Crystal record: Sc2SbSe (Pmmn)

The starting structure is a calculated one from the Open Quantum Materials Database.

Method
VASP relaxed the cell in r2SCAN, with PBE PAW potentials (Sc_sv, Se, Sb), a 450 eV cutoff, Gaussian smearing of 0.1 eV. A copy was also relaxed with PBEsol (VASP) and the machine-learned potential PET-MAD-S 1.6.

Computing times, on virtual CPUs of a shared Intel Xeon server
Method | k-points | One run
r2SCAN (VASP) | 10×6×6 | 1.7 min on 8 CPUs
PBEsol (VASP) | 10×6×6 | 2.7 min on 2 CPUs
v2-sregTM (VASP) | 10×6×6 | 2.5 min on 4 CPUs
PET-MAD-S 1.6 | n/a | under 1 s on 1 CPU
One run is the wall time to compute the 8-atom cell from scratch, at fixed geometry with those k-points, plus any analysis of its bands, orbitals and charges, which differs between methods.

The density of states is a broadened average over interpolated bands, and can be 20% or more from the value at the Fermi level itself.

Structure
Orthorhombic, Pmmn (No. 59, origin choice 1), with a = 4.022 Å, b = 6.666 Å, c = 7.007 Å
Sc 4e (0, 0.248, 0.238)
Se 2b (1/2, 0, 0.080)
Sb 2a (0, 0, 0.583)

Properties
Property | r2SCAN | PBEsol | PET-MAD-S 1.6
Formation energy (eV/atom) | −1.468 | −1.315 | −1.465
Volume per atom (Å³) | 23.48 | 22.56 | 23.45
Bulk modulus (GPa) | n/a | 77 | 77
Density of states at E_F (states/eV per atom) | 0.44 | 0.50 | n/a
Shear modulus (GPa) | n/a | 46 | 44
Debye temperature from elasticity (K) | n/a | 344 | 340
Highest phonon at Γ (cm⁻¹) | n/a | 274 | 281

It has no band gap in r2SCAN, and the states at the Fermi level are mainly Sc d.

Stability
At 0 K, PBEsol finds no imaginary vibration at the zone centre.